Relaxed structures: ZnSeO4

A uniaxial stress strained ZnSeO4 along [100]. Positive strain is tensile. The atoms and the rest of the lattice relaxed, so that the only stress is the imposed one.

ZnSeO4 (I41/a), relaxed in r2SCAN+D3(BJ) (VASP) (doubtful: two programs disagree under rev-vdW-DF2):
{"group": "I4_1/a", "origin": 2, "cell": {"a": 4.489, "c": 13.634}, "sites": [["O", "16f", 0.194, 0.4935, 0.6908], ["Se", "4b", 0, 0.25, 0.625], ["Zn", "4a", 0, 0.25, 0.125]]}

ZnSeO4 (I41/a), relaxed in rev-vdW-DF2 (VASP) (doubtful: two programs disagree under rev-vdW-DF2):
{"group": "I4_1/a", "origin": 2, "cell": {"a": 4.478, "c": 14.593}, "sites": [["O", "16f", 0.2004, 0.4897, 0.1893], ["Se", "4a", 0, 0.25, 0.125], ["Zn", "4b", 0, 0.25, 0.625]]}

ZnSeO4 (I41/a), -0.75% uniaxial strain along [100], relaxed in r2SCAN+D3(BJ) (VASP) (doubtful: two programs disagree under rev-vdW-DF2):
{"group": "C2/c", "cell": {"a": 6.329, "b": 13.764, "c": 4.457, "beta": 134.74}, "sites": [["O", "8f", 0.1942, 0.1908, 0.6878], ["O", "8f", 0.2425, 0.0599, 0.297], ["Se", "4e", 0, 0.1253, 0.25], ["Zn", "4e", 0, 0.3741, 0.75]]}

ZnSeO4 (I41/a), -0.75% uniaxial strain along [100], relaxed in rev-vdW-DF2 (VASP) (doubtful: two programs disagree under rev-vdW-DF2):
{"group": "C2/c", "cell": {"a": 6.313, "b": 14.769, "c": 4.442, "beta": 134.7}, "sites": [["O", "8f", 0.2011, 0.1892, 0.6904], ["O", "8f", 0.2381, 0.0615, 0.2858], ["Se", "4e", 0, 0.1253, 0.25], ["Zn", "4e", 0, 0.3742, 0.75]]}

ZnSeO4 (I41/a), +0.75% uniaxial strain along [100], relaxed in r2SCAN+D3(BJ) (VASP) (doubtful: two programs disagree under rev-vdW-DF2):
{"group": "C2/c", "cell": {"a": 6.367, "b": 13.466, "c": 4.484, "beta": 134.72}, "sites": [["O", "8f", 0.1918, 0.3084, 0.6871], ["O", "8f", 0.2441, 0.4408, 0.3009], ["Se", "4e", 0, 0.3747, 0.25], ["Zn", "4e", 0, 0.1259, 0.75]]}

ZnSeO4 (I41/a), +0.75% uniaxial strain along [100], relaxed in rev-vdW-DF2 (VASP) (doubtful: two programs disagree under rev-vdW-DF2):
{"group": "C2/c", "cell": {"a": 6.343, "b": 14.515, "c": 4.464, "beta": 134.69}, "sites": [["O", "8f", 0.1991, 0.3101, 0.6898], ["O", "8f", 0.2396, 0.439, 0.2889], ["Se", "4e", 0, 0.3747, 0.25], ["Zn", "4e", 0, 0.1261, 0.75]]}

ZnSeO4 (I41/a), +1.5% uniaxial strain along [100], relaxed in r2SCAN+D3(BJ) (VASP) (doubtful: two programs disagree under rev-vdW-DF2):
{"group": "C2/c", "cell": {"a": 6.359, "b": 13.315, "c": 4.475, "beta": 134.21}, "sites": [["O", "8f", 0.188, 0.3063, 0.6843], ["O", "8f", 0.2447, 0.4395, 0.3004], ["Se", "4e", 0, 0.3736, 0.25], ["Zn", "4e", 0, 0.1312, 0.75]]}

ZnSeO4 (I41/a), +1.5% uniaxial strain along [100], relaxed in rev-vdW-DF2 (VASP) (doubtful: two programs disagree under rev-vdW-DF2):
{"group": "C2/c", "cell": {"a": 6.355, "b": 14.385, "c": 4.454, "beta": 134.37}, "sites": [["O", "8f", 0.1973, 0.3093, 0.6893], ["O", "8f", 0.2397, 0.4387, 0.2892], ["Se", "4e", 0, 0.3743, 0.25], ["Zn", "4e", 0, 0.1275, 0.75]]}

ZnSeO4 (I41/a), +1.5% uniaxial strain along [100], other dimensions held, relaxed in r2SCAN+D3(BJ) (VASP) (doubtful: two programs disagree under rev-vdW-DF2):
{"group": "C2/c", "cell": {"a": 6.399, "b": 13.601, "c": 4.491, "beta": 134.57}, "sites": [["O", "8f", 0.192, 0.1912, 0.1979], ["O", "8f", 0.2421, 0.0605, 0.6867], ["Se", "4e", 0, 0.1255, 0.25], ["Zn", "4e", 0, 0.3728, 0.75]]}
